TaRhAgCu (F-43m)

This crystal was modelled from TaRhCoCu (F-43m) by replacing Co by Ag.

We optimised the atoms and lattice with plane-wave r2SCAN in our DFT code, keeping the symmetry. For comparison we relaxed it with the hybrid HSE06 (our DFT code), PBEsol (our DFT code) and the machine-learned potential PET-OMat-S.

Computing times, on virtual CPUs of a shared Intel Xeon server
Method | k-points | One run
r2SCAN (our DFT code) | 11×11×11 | 63 s on 1 CPU
r2SCAN (VASP) | 11×11×11 | not given
PBEsol (our DFT code) | 11×11×11 | 39 s on 1 CPU
OFR2 (VASP) | 11×11×11 | not given
r2SCAN+rVV10 (our DFT code) | 11×11×11 | 45 s on 1 CPU
HSE06 (our DFT code) | 9×9×9 | 89 s on 4 CPUs
HISS (our DFT code) | 9×9×9 | 89 s on 4 CPUs
PET-OMat-S | n/a | under 1 s on 1 CPU
One run is the wall time to compute the 4-atom cell from scratch, at fixed geometry with those k-points, plus any analysis of its bands, orbitals and charges, which differs between methods.

A machine-learned potential finds that this structure, once disturbed, distorts and gains at least 153 meV per atom. The Fermi velocity is from interpolated bands, which at times puts it 10 to 20% too low. HSE06 tends to make a metal's bands too wide and its moments too large, so a GGA is often nearer to measurement. The density of states is a broadened average over interpolated bands, and can be 20% or more from the value at the Fermi level itself.

data_TaRhAgCu
_symmetry_space_group_name_H-M 'F-43m'
_symmetry_Int_Tables_number 216
_cell_length_a 6.226
_cell_length_b 6.226
_cell_length_c 6.226
_cell_angle_alpha 90
_cell_angle_beta 90
_cell_angle_gamma 90
loop_
_atom_site_label
_atom_site_fract_x
_atom_site_fract_y
_atom_site_fract_z
Ag1 0.25 0.25 0.25
Cu1 0 0 0.5
Rh1 0.25 0.25 0.75
Ta1 0 0 0

Property | r2SCAN | HSE06 | PBEsol | PET-OMat-S
Formation energy (eV/atom) | 0.103 | 0.075 | 0.093 | 0.100
Volume per atom (Å³) | 15.09 | 15.15 | 14.85 | 15.45
Density of states at E_F (states/eV per atom) | 0.89 | 0.76 | 0.94 | n/a
Highest phonon at Γ (cm⁻¹) | n/a | 186 | 189 | 178
Mean Fermi velocity (10⁵ m/s) | 2.9 | 3.4 | 2.7 | n/a

It has no band gap in r2SCAN, and the states at the Fermi level are mainly Ta d and Rh d. It has none in HSE06 or HISS either.

At 0 K, PBEsol finds it unstable against strain, though the hybrid HISS in our DFT code finds no imaginary vibration at the zone centre. In r2SCAN it is unstable against its elements.